Crystal record: Hg4P6N12O (I-43m)

Hg4P6N12O was modelled from Zn4P6N12O (I-43m) by replacing Zn by Hg.

Method
Structure relaxed by r2SCAN in the program VASP. Also run on that structure: the hybrid HSE06 (VASP).

Computing times, on virtual CPUs of a shared Intel Xeon server
Method | k-points | One run
r2SCAN (VASP) | 5×5×5 | not given
r2SCAN (GPAW) | 5×5×5 | 35 min on 8 CPUs
SCAN (VASP) | 5×5×5 | not given
DD-r2SCANH (VASP) | 3×3×3 | not given
HSE06 (VASP) | 6×6×6 | not given
One run is the wall time to compute the 23-atom cell from scratch, at fixed geometry with those k-points, plus any analysis of its bands, orbitals and charges, which differs between methods. HSE06 (VASP) takes its exact exchange from every second k-point along each axis. One run of DD-r2SCANH (VASP) leaves out the run for its permittivity.

Spin-orbit coupling is left out of the properties listed below, though the crystal holds Hg. The formation energy's elemental references include orthorhombic P.

Structure
The crystal is cubic (I-43m). Its primitive cell in fractional coordinates:
a, b, c = 7.287, 7.287, 7.287 Å; α, β, γ = 109.47°, 109.47°, 109.47°
N 0.2867 0.7177 0.7177
N 0 0.569 0.2823
N 0.7133 0.431 0.431
N 0 0.2823 0.569
N 0.569 0.2823 0
N 0.7177 0.7177 0.2867
N 0.2823 0.569 0
N 0.431 0.431 0.7133
N 0.569 0 0.2823
N 0.431 0.7133 0.431
N 0.2823 0 0.569
N 0.7177 0.2867 0.7177
O 0 0 0
P 0.75 0.25 0.5
P 0.25 0.5 0.75
P 0.25 0.75 0.5
P 0.75 0.5 0.25
P 0.5 0.25 0.75
P 0.5 0.75 0.25
Hg 0.3034 0 0
Hg 0 0.3034 0
Hg 0.6966 0.6966 0.6966
Hg 0 0 0.3034

Properties
Method | Band gap (eV) | Formation energy (eV/atom) | Volume per atom (Å³) | Harmonic-mean electron mass (m_e)
r2SCAN | 1.35 | −0.316 | 12.95 | 0.791
HSE06 | 2.35 | n/a | n/a | n/a

In r2SCAN the gap is indirect; the valence edge is mainly N p. In GPAW, r2SCAN gives a formation energy of −0.222 eV/atom. Local-orbital LDA in the program SIESTA disagrees on the formation energy, giving −0.681 eV/atom. BEEF-vdW in the program VASP disagrees on the formation energy, giving −0.068 eV/atom.

Stability
At 0 K, local-orbital LDA in the program SIESTA finds no imaginary vibration at the zone centre.